Relaxed structures: Sc4InN5

Biaxial strain was applied to Sc4InN5 in the (100) plane. Positive strain is tensile. Indices refer to the conventional cell of the ordered crystal (Immm). On the cubic axes of the simpler crystal in which Sc and In aren't told apart, (100) is of the type {110}. The atoms and the rest of the lattice relaxed, so that the only stress is the imposed one.

Sc4InN5 (Immm), -0.75% biaxial strain in the (100) plane, relaxed in PBEsol (VASP):
{"group": "Immm", "cell": {"a": 3.21, "b": 4.478, "c": 15.794}, "sites": [["In", "2a", 0, 0, 0], ["N", "2d", 0, 0.5, 0], ["N", "4j", 0, 0.5, 0.1988], ["N", "4j", 0, 0.5, 0.3942], ["Sc", "4i", 0, 0, 0.2004], ["Sc", "4i", 0, 0, 0.3991]]}

Sc4InN5 (Immm), +0.75% biaxial strain in the (100) plane, relaxed in PBEsol (VASP):
{"group": "Immm", "cell": {"a": 3.186, "b": 4.545, "c": 16.033}, "sites": [["In", "2a", 0, 0, 0], ["N", "2d", 0, 0.5, 0], ["N", "4j", 0, 0.5, 0.1989], ["N", "4j", 0, 0.5, 0.3943], ["Sc", "4i", 0, 0, 0.2005], ["Sc", "4i", 0, 0, 0.3991]]}

Sc4InN5 (Immm), +1.5% biaxial strain in the (100) plane, relaxed in PBEsol (VASP):
{"group": "Immm", "cell": {"a": 3.175, "b": 4.579, "c": 16.152}, "sites": [["In", "2a", 0, 0, 0], ["N", "2d", 0, 0.5, 0], ["N", "4j", 0, 0.5, 0.199], ["N", "4j", 0, 0.5, 0.3944], ["Sc", "4i", 0, 0, 0.2006], ["Sc", "4i", 0, 0, 0.399]]}

Sc4InN5 (Immm), +1.5% biaxial strain in the (100) plane, other dimensions held, relaxed in PBEsol (VASP):
{"group": "Immm", "cell": {"a": 3.198, "b": 4.579, "c": 16.152}, "sites": [["In", "2a", 0, 0, 0], ["N", "2d", 0, 0.5, 0], ["N", "4j", 0, 0.5, 0.1989], ["N", "4j", 0, 0.5, 0.3943], ["Sc", "4i", 0, 0, 0.2005], ["Sc", "4i", 0, 0, 0.399]]}
